Relaxed structures: Bi6MoO12

In Bi6MoO12, one Bi atom in 18 was replaced by Si or Ge. All runs used one cell of 57 atoms, in which the atoms and the lattice relaxed.

Bi6MoO12 (R-3), relaxed in PBEsol:
{"group": "R-3", "cell": {"a": 10.262, "c": 9.344}, "sites": [["Bi", "18f", 0.0475, 0.2457, 0.6564], ["Mo", "3a", 0, 0, 0], ["O", "18f", 0.04, 0.1722, 0.8848], ["O", "18f", 0.0403, 0.2066, 0.3899]]}

Bi6MoO12 (R-3), relaxed in r2SCAN:
{"group": "R-3", "cell": {"a": 10.406, "c": 9.357}, "sites": [["Bi", "18f", 0.0472, 0.2388, 0.66], ["Mo", "3a", 0, 0, 0], ["O", "18f", 0.0397, 0.2001, 0.3861], ["O", "18f", 0.0412, 0.1694, 0.8837]]}

Ge substituting for Bi in Bi6MoO12 (R-3), 1 in 18, spin-polarized, relaxed in HSE06:
57
Lattice="0.0343 -0.1221 9.4626 10.3843 0.1134 0.0375 -5.0924 9.033 -0.1338" pbc="T T T"
Bi 3.792 1.36 0.023
Bi -2.15 6.512 0.018
Mo 5.218 8.942 0.045
Bi 0.801 3.96 0.127
O 1.869 5.775 0.253
O -0.575 7.904 0.277
O -1.19 4.64 0.356
O 8.776 0.408 1.163
O 1.021 1.226 1.155
O 5.731 7.661 1.217
O 4.225 1.824 2.035
O 5.061 4.355 1.982
O 6.996 2.413 2.103
O 0.698 4.239 2.393
O -1.755 6.464 2.473
O 1.264 7.573 2.52
Bi -1.41 4.352 2.959
Bi 2.312 5.802 2.973
Bi -0.681 8.291 3
Bi 8.015 0.773 3.175
Bi 1.294 1.733 3.158
Mo 5.275 3.084 3.195
Bi 6.05 6.933 3.361
O -0.751 1.988 3.511
O -3.505 8.722 3.701
O 3.984 7.295 3.78
O 5.736 1.297 4.134
O 6.505 3.938 4.211
O 3.852 3.418 4.274
O -1.161 5.109 4.999
O 1.647 5.847 4.981
O -0.412 7.878 5.172
O 5.938 7.165 5.75
O 8.617 0.309 5.994
Bi 3.776 7.172 6.045
O 0.803 1.44 6.092
Bi 5.731 0.55 6.18
Mo 0.119 5.997 6.227
Bi -3.073 8.658 6.206
Bi 2.995 3.396 6.364
Bi 7.403 4.755 6.372
O 3.854 1.462 6.623
Ge -0.842 1.474 6.72
O 8.415 2.931 6.766
O 4.413 4.868 6.891
O 0.639 4.683 7.226
O 1.125 7.407 7.224
O -1.629 6.219 7.286
O 4.296 7.721 8.433
O -3.613 8.569 8.355
O -0.637 1.281 8.455
O 6.573 4.321 8.695
O 3.416 3.275 8.85
O 5.885 1.235 8.877
Bi 4.593 5.035 9.064
Bi 1.551 7.714 9.315
Bi 7.547 2.473 9.428

Ge substituting for Bi in Bi6MoO12 (R-3), 1 in 18, spin-polarized, relaxed in PBEsol:
57
Lattice="0.0365 -0.073 9.3957 10.1277 0.074 0.0401 -4.9991 8.8794 -0.0897" pbc="T T T"
Bi 1.545 7.764 0.003
Bi 0.82 3.772 0.126
Bi -2.225 6.374 0.061
Mo 5.142 8.811 0.062
O 1.917 5.632 0.448
O -0.625 7.83 0.438
O -1.253 4.406 0.507
O 1.048 1.168 1.135
O 5.632 7.344 1.111
O 8.524 0.303 1.165
O 4.014 1.773 2.007
O 4.656 4.466 1.994
O 6.733 2.615 2.054
O 0.741 4.028 2.451
O -1.862 6.314 2.479
O 1.274 7.453 2.524
Bi 2.324 5.562 2.949
Bi -1.481 4.118 2.98
Bi -0.743 8.181 2.953
Mo 5.132 2.991 3.11
Bi 1.388 1.761 3.241
Bi 7.879 0.468 3.274
Bi 5.92 6.678 3.286
O -0.711 1.888 3.513
O 3.858 7.378 3.691
O -3.233 8.512 3.702
O 5.523 1.403 4.123
O 3.59 3.41 4.207
O 6.278 4.106 4.17
O -1.146 5.07 5.037
O 1.543 5.665 5.059
O -0.44 7.775 5.226
O 5.85 6.866 5.716
O 8.434 0.298 5.882
O 0.865 1.562 5.918
Bi 3.666 6.99 6.149
Bi -2.8 8.42 6.13
Mo 0.04 5.945 6.206
Bi 5.721 0.595 6.282
Bi 2.843 3.386 6.3
Bi 6.862 4.749 6.331
Ge -0.778 1.556 6.581
O 3.733 1.423 6.655
O 8.045 2.817 6.781
O 4.429 4.761 6.805
O -1.66 6.346 7.211
O 1.122 7.335 7.209
O 0.529 4.673 7.367
O -0.465 1.361 8.343
O 4.087 7.611 8.325
O -3.409 8.379 8.335
O 5.752 1.156 8.706
O 6.419 4.349 8.705
O 3.224 3.274 8.808
Bi 4.393 5.06 9.196
Bi 3.631 1.163 9.325
Bi 7.461 2.511 9.289

Ge substituting for Bi in Bi6MoO12 (R-3), 1 in 18, spin-polarized, relaxed in r2SCAN:
57
Lattice="0.0108 -0.1284 9.431 10.3169 0.0965 0.0115 -5.0728 8.9448 -0.1279" pbc="T T T"
Bi -2.197 6.431 0.018
Mo 5.209 8.877 0.007
Bi 0.792 3.866 0.075
O 1.864 5.701 0.314
O -0.596 7.836 0.33
O -1.225 4.531 0.373
O 1.042 1.182 1.138
O 5.713 7.498 1.104
O 8.728 0.35 1.158
O 4.913 4.365 1.946
O 4.112 1.788 2.016
O 6.886 2.457 2.062
O 0.706 4.138 2.407
O -1.823 6.357 2.469
O 1.253 7.475 2.534
Bi 2.296 5.659 2.934
Bi -1.455 4.225 2.958
Bi -0.721 8.207 2.966
Mo 5.255 3.028 3.13
Bi 8.039 0.558 3.246
Bi 1.359 1.731 3.182
Bi 5.987 6.803 3.283
O -0.703 1.885 3.52
O 3.946 7.423 3.613
O -3.397 8.596 3.655
O 5.65 1.315 4.118
O 6.464 4.016 4.158
O 3.81 3.416 4.253
O -1.209 5.063 4.993
O 1.609 5.7 4.979
O -0.417 7.792 5.189
O 5.905 6.996 5.677
O 8.566 0.308 5.912
O 0.827 1.448 6.028
Bi 3.734 7.061 6.097
Bi 5.724 0.574 6.198
Mo 0.072 5.945 6.199
Bi -2.992 8.519 6.151
Bi 2.917 3.387 6.299
Bi 7.221 4.718 6.302
O 3.795 1.431 6.609
Ge -0.823 1.502 6.655
O 8.31 2.891 6.704
O 4.373 4.832 6.872
O -1.675 6.241 7.242
O 1.162 7.339 7.2
O 0.571 4.631 7.27
O 4.188 7.641 8.305
O -3.575 8.426 8.302
O -0.579 1.299 8.399
O 6.48 4.279 8.716
O 5.791 1.183 8.801
O 3.31 3.247 8.831
Bi 4.489 5.016 9.112
Bi 1.532 7.663 9.326
Bi 3.71 1.18 9.401
Bi 7.469 2.451 9.383
